Relaxed structures: Ir

Shear strain was applied to pure Ir between [001] and [110]. The strain is the decrease of the right angle between them, in hundredths of a radian. Only the atoms relaxed in the strained cells.

Ir (Fm-3m), +2.25% shear strain between [001] and [110], relaxed in PBEsol (our DFT code):
{"group": "C2/m", "cell": {"a": 4.641, "b": 2.708, "c": 2.708, "beta": 124.4}, "sites": [["Ir", "2a", 0, 0, 0]]}

Ir (Fm-3m), +2.25% shear strain between [001] and [110], relaxed in PBE (VASP):
{"group": "C2/m", "cell": {"a": 4.692, "b": 2.738, "c": 2.738, "beta": 124.4}, "sites": [["Ir", "2a", 0, 0, 0]]}

Ir (Fm-3m), +2.25% shear strain between [001] and [110], relaxed in r2SCAN (our DFT code):
{"group": "C2/m", "cell": {"a": 4.658, "b": 2.718, "c": 2.718, "beta": 124.4}, "sites": [["Ir", "2a", 0, 0, 0]]}

Ir (Fm-3m), +4.5% shear strain between [001] and [110], relaxed in PBEsol (our DFT code):
{"group": "C2/m", "cell": {"a": 4.592, "b": 2.708, "c": 2.709, "beta": 123.54}, "sites": [["Ir", "2a", 0, 0, 0]]}

Ir (Fm-3m), +4.5% shear strain between [001] and [110], relaxed in PBE (VASP):
{"group": "C2/m", "cell": {"a": 4.642, "b": 2.738, "c": 2.739, "beta": 123.54}, "sites": [["Ir", "2a", 0, 0, 0]]}

Ir (Fm-3m), +4.5% shear strain between [001] and [110], relaxed in r2SCAN (our DFT code):
{"group": "C2/m", "cell": {"a": 4.608, "b": 2.718, "c": 2.719, "beta": 123.54}, "sites": [["Ir", "2a", 0, 0, 0]]}

Ir (Fm-3m), +6.75% shear strain between [001] and [110], relaxed in PBEsol (our DFT code):
{"group": "C2/m", "cell": {"a": 4.542, "b": 2.708, "c": 2.71, "beta": 122.67}, "sites": [["Ir", "2a", 0, 0, 0]]}

Ir (Fm-3m), +6.75% shear strain between [001] and [110], relaxed in PBE (VASP):
{"group": "C2/m", "cell": {"a": 4.592, "b": 2.738, "c": 2.74, "beta": 122.67}, "sites": [["Ir", "2a", 0, 0, 0]]}

Ir (Fm-3m), +6.75% shear strain between [001] and [110], relaxed in r2SCAN (our DFT code):
{"group": "C2/m", "cell": {"a": 4.558, "b": 2.718, "c": 2.72, "beta": 122.67}, "sites": [["Ir", "2a", 0, 0, 0]]}
